Tetragonal Ba5SrPbSnO2 from first principles

This crystal was modelled from Sr6PbSnO2 (P4/mmm; itself made from Ca3PbO by substitution) by replacing 83.3% of the Sr by Ba in an ordered pattern.

Structure relaxed by LDA in the program GPAW. Relaxed separately: the machine-learned potential SevenNet-0+D3(BJ) and PBE+D3 (VASP).

Computing times, on virtual CPUs of a shared server
Method | k-points | One run
LDA (GPAW) | 5×5×3 | 6 min on 2 CPUs
PBE+D3 (VASP) | 5×5×3 | not given
PBE0 (VASP) | 3×3×1 | not given
SevenNet-0+D3(BJ) | n/a | under 1 s on 1 CPU
One run is the wall time to compute the 10-atom cell from scratch, at fixed geometry with those k-points, plus any analysis of its bands, orbitals and charges, which differs between methods.

Property | Method and value
Formation energy (eV/atom) | LDA gives −1.576, SevenNet-0+D3(BJ) gives −1.534, PBE+D3 gives −1.437
Volume per atom (Å³) | LDA gives 30.00, SevenNet-0+D3(BJ) gives 32.02, PBE+D3 gives 32.20
Bulk modulus (GPa) | SevenNet-0+D3(BJ) gives 43

It has no band gap in LDA. mBJ in the program VASP has no result, as it failed a test of convergence.

At 0 K, SevenNet-0+D3(BJ) finds a vibration that is very soft or unstable. Its LDA energy of mixing from Sr6PbSnO2 and Ba6PbSnO2 in the P4/mmm structure is +6 meV/atom.

The crystal is tetragonal, P4/mmm (No. 123), with a = 5.351 Å, c = 10.476 Å. Its sites are O 2h (1/2, 1/2, 0.2625); Ba 4i (0, 1/2, 0.2553), 1c (1/2, 1/2, 0); Sr 1d (1/2, 1/2, 1/2); Sn 1b (0, 0, 1/2); Pb 1a (0, 0, 0).